Relaxed structures: NiAs

One point defect at a time was put into NiAs: Ni vacancy; As-on-Ni antisite. The perfect cell has 32 atoms. Its lattice was held, and the atoms relaxed.

A neutral Ni vacancy in NiAs (P63/mmc), 32-atom cell, relaxed in r2SCAN (VASP):
{"group": "P-3m1", "cell": {"a": 7.206, "c": 10.016}, "sites": [["As", "2d", "1/3", "2/3", 0.3739], ["As", "2d", "1/3", "2/3", 0.871], ["As", "6i", 0.165, 0.33, 0.6272], ["As", "6i", 0.1667, 0.3333, 0.1238], ["Ni", "1b", 0, 0, 0.5], ["Ni", "2c", 0, 0, 0.237], ["Ni", "3e", 0, 0.5, 0], ["Ni", "3f", 0, 0.5, 0.5], ["Ni", "6i", 0.0085, 0.5043, 0.2511]]}

A neutral Ni vacancy in NiAs (P63/mmc), 32-atom cell, relaxed in LDA (CP2K):
{"group": "P-3m1", "cell": {"a": 7.168, "c": 9.712}, "sites": [["As", "2d", "1/3", "2/3", 0.3747], ["As", "2d", "1/3", "2/3", 0.8707], ["As", "6i", 0.1652, 0.3303, 0.1221], ["As", "6i", 0.1652, 0.3304, 0.6273], ["Ni", "1b", 0, 0, 0.5], ["Ni", "2c", 0, 0, 0.2386], ["Ni", "3e", 0, 0.5, 0], ["Ni", "3f", 0, 0.5, 0.5], ["Ni", "6i", 0.0078, 0.5039, 0.2507]]}

A neutral As-on-Ni antisite in NiAs (P63/mmc), 32-atom cell, relaxed in r2SCAN (VASP):
{"group": "P-3m1", "cell": {"a": 7.206, "c": 10.016}, "sites": [["As", "1a", 0, 0, 0], ["As", "2d", "1/3", "2/3", 0.3773], ["As", "2d", "1/3", "2/3", 0.8751], ["As", "6i", 0.1665, 0.3331, 0.6234], ["As", "6i", 0.1751, 0.3503, 0.1342], ["Ni", "1b", 0, 0, 0.5], ["Ni", "2c", 0, 0, 0.2511], ["Ni", "3e", 0, 0.5, 0], ["Ni", "3f", 0, 0.5, 0.5], ["Ni", "6i", 0.0058, 0.5029, 0.7479]]}

A neutral As-on-Ni antisite in NiAs (P63/mmc), 32-atom cell, relaxed in PBEsol (VASP):
{"group": "P-3m1", "cell": {"a": 7.202, "c": 9.891}, "sites": [["As", "1a", 0, 0, 0], ["As", "2d", "1/3", "2/3", 0.3776], ["As", "2d", "1/3", "2/3", 0.8755], ["As", "6i", 0.1662, 0.3325, 0.6233], ["As", "6i", 0.1759, 0.3517, 0.1341], ["Ni", "1b", 0, 0, 0.5], ["Ni", "2c", 0, 0, 0.2496], ["Ni", "3e", 0, 0.5, 0], ["Ni", "3f", 0, 0.5, 0.5], ["Ni", "6i", 0.0066, 0.5033, 0.7478]]}

A neutral As-on-Ni antisite in NiAs (P63/mmc), 32-atom cell, relaxed in LDA (CP2K):
{"group": "P-3m1", "cell": {"a": 7.168, "c": 9.712}, "sites": [["As", "1a", 0, 0, 0], ["As", "2d", "1/3", "2/3", 0.378], ["As", "2d", "1/3", "2/3", 0.8757], ["As", "6i", 0.1662, 0.3324, 0.6234], ["As", "6i", 0.1758, 0.3516, 0.1343], ["Ni", "1b", 0, 0, 0.5], ["Ni", "2c", 0, 0, 0.2499], ["Ni", "3e", 0, 0.5, 0], ["Ni", "3f", 0, 0.5, 0.5], ["Ni", "6i", 0.0066, 0.5033, 0.7478]]}
